Trigonal WMo7N8 from first principles

The starting structure is that of MoN (P6_3mc), with 1/8 of the Mo replaced by W in one ordered arrangement.

VASP relaxed the cell in PBE, with PBE PAW potentials (N, Mo_sv, W_sv), a 520 eV cutoff, Gaussian smearing of 0.1 eV. A copy was also relaxed with the machine-learned potential MACE-MPA-0.

Computing times, on virtual CPUs of a shared server
Method | k-points | One run
PBE (VASP) | 6×6×5 | 2.4 min on 4 CPUs
LAK (VASP) | 6×6×5 | 5.1 min on 6 CPUs
MACE-MPA-0 | n/a | under 1 s on 1 CPU
One run is the wall time to compute the 16-atom cell from scratch, at fixed geometry with those k-points, plus any analysis of its bands, orbitals and charges, which differs between methods.

A machine-learned potential finds that this structure, once disturbed, distorts and gains at least 6 meV per atom. The density of states is a broadened average over interpolated bands, and can be 20% or more from the value at the Fermi level itself.

Property | Method and value
Formation energy (eV/atom) | PBE gives −0.404, MACE-MPA-0 gives −0.362
Volume per atom (Å³) | PBE gives 10.16, MACE-MPA-0 gives 9.94
Bulk modulus (GPa) | MACE-MPA-0 gives 369
Density of states within 0.4 eV of E_F (states/eV per atom) | PBE gives 0.41

It has no band gap in PBE, and the states at the Fermi level are mainly Mo d.

At 0 K, MACE-MPA-0 finds no imaginary vibration at the zone centre.

data_WMo7N8
_symmetry_space_group_name_H-M 'P3m1'
_symmetry_Int_Tables_number 156
_cell_length_a 5.751
_cell_length_b 5.751
_cell_length_c 5.674
_cell_angle_alpha 90
_cell_angle_beta 90
_cell_angle_gamma 120
loop_
_atom_site_label
_atom_site_fract_x
_atom_site_fract_y
_atom_site_fract_z
N1 0.3306 0.1653 0.7468
N2 0.1654 0.3307 0.2486
N3 0.6667 0.3333 0.2203
N4 0.3333 0.6667 0.7214
Mo1 0.5113 0.0225 0.4925
Mo2 0.0233 0.5116 0.9927
Mo3 0 0 0.9848
W1 0 0 0.4855